Crystal record: BaSrMnSnO6 (P3m1)

This crystal was modelled from Ba2MnSnO6 (P3m1; itself made from BaMnO3 by substitution) by replacing 50% of the Ba by Sr in an ordered pattern.

We optimised the atoms and lattice with plane-wave PBE in GPAW, keeping the symmetry. We then ran the hybrid HSE06 (VASP) on the result. For comparison we relaxed it with AM05+U (VASP; U = 4.5 eV on Mn d).

Computing times, on virtual CPUs of a shared server
Method | k-points | One run
PBE (GPAW) | 5×5×5 | 2.6 min on 4 CPUs
AM05+U (VASP) | 5×5×5 | not given
r2SCAN (VASP) | 5×5×5 | not given
HSE06 (VASP) | 3×3×3 | not given
One run is the wall time to compute the 10-atom cell from scratch, at fixed geometry with those k-points, plus any analysis of its bands, orbitals and charges, which differs between methods.

A machine-learned potential finds that this structure, once disturbed, distorts and gains at least 9 meV per atom. The formation energy's elemental references include antiferromagnetic fcc Mn. The spins were started parallel, and another order may lie lower. A review of the runs doubts the band gap from HSE06 (VASP), as the k-points may have missed a band edge, or a crossing of bands.

data_BaSrMnSnO6
_symmetry_space_group_name_H-M 'P3m1'
_symmetry_Int_Tables_number 156
_cell_length_a 5.782
_cell_length_b 5.782
_cell_length_c 5.259
_cell_angle_alpha 90
_cell_angle_beta 90
_cell_angle_gamma 120
loop_
_atom_site_label
_atom_site_fract_x
_atom_site_fract_y
_atom_site_fract_z
O1 0.1528 0.3056 0.7356
O2 0.3055 0.1527 0.189
Mn1 0 0 0.9602
Sn1 0 0 0.4634
Sr1 0.6667 0.3333 0.8344
Ba1 0.3333 0.6667 0.1606

Band gap (eV): PBE gives 1.62, HSE06 gives 3.82, AM05+U gives 2.09
Formation energy (eV/atom): PBE gives −2.091
Spin moment per atom (μB): PBE gives 0.30, HSE06 gives 0.30, AM05+U gives 0.30
Volume per atom (Å³): PBE gives 15.23, AM05+U gives 14.87
Harmonic-mean electron mass (m_e): AM05+U gives 1.878

In PBE the valence edge is mainly Mn d and O p; the conduction edge is mainly Mn d. Local-orbital PBE in the program CP2K disagrees on the harmonic-mean electron mass, giving 1.064 m_e.

At 0 K, PBE finds it unstable, with imaginary vibration at the zone centre (down to 107i cm⁻¹).